Computed properties of TaZnIn2 (P4/mmm)

This crystal was derived from TaZnAl2 (I4/mmm) by relaxing it anew from a structure of space group P4/mmm, then replacing Al by In.

How was it computed?
The geometry is from r2SCAN (our DFT code, 500 eV cutoff) under symmetry constraints. Single-point runs followed with RPA@r2SCAN (VASP). Values from PBEsol (GPAW) follow a separate relaxation.

Computing times, on virtual CPUs of a shared AMD EPYC server
Method | k-points | One run
r2SCAN (our DFT code) | 9×9×9 | 33 s on 1 CPU
r2SCAN (VASP) | 9×9×9 | not given
PBEsol (GPAW) | 9×9×9 | not given
MS2 (GPAW) | 9×9×9 | not given
HSE06 (our DFT code) | 7×7×7 | 68 s on 2 CPUs
RPA@r2SCAN (VASP) | n/a | not given
One run is the wall time to compute the 4-atom cell from scratch, at fixed geometry with those k-points, plus any analysis of its bands, orbitals and charges, which differs between methods. The RPA's time for a cell covers about twenty starts of its program, on the primitive cell and several k-meshes, which count as one run.

The RPA's numerical error is about 5 meV per atom in a crystal with a clear gap and 15 in one without, or at times three times that, so it doesn't resolve smaller differences. The Fermi velocity is from interpolated bands, which at times puts it 10 to 20% too low. The density of states is a broadened average over interpolated bands, and can be 20% or more from the value at the Fermi level itself.

Where are the atoms?
The crystal is tetragonal, P4/mmm (No. 123), with a = 4.221 Å, c = 4.205 Å. Its sites are In 2e (0, 1/2, 1/2); Zn 1c (1/2, 1/2, 0); Ta 1a (0, 0, 0).

What is known of its stability?
At 0 K, BEEF-vdW in the program VASP finds no imaginary vibration at the zone centre, though the machine-learned potential MACE-MPA-0 finds it unstable, with imaginary vibration in a supercell of 32 atoms (down to 42i cm⁻¹). In r2SCAN it is unstable against its elements.

What does the calculation predict?
Property | Method and value
Formation energy (eV/atom) | r2SCAN gives 0.213, PBEsol gives 0.199, RPA@r2SCAN gives 0.194
Volume per atom (Å³) | r2SCAN gives 18.73, PBEsol gives 18.30
Density of states at E_F (states/eV per atom) | r2SCAN gives 0.60, PBEsol gives 0.63
Mean Fermi velocity (10⁵ m/s) | r2SCAN gives 5.3, PBEsol gives 5.1

It has no band gap in r2SCAN, and the states at the Fermi level are mainly Ta d. It has none in HSE06 either.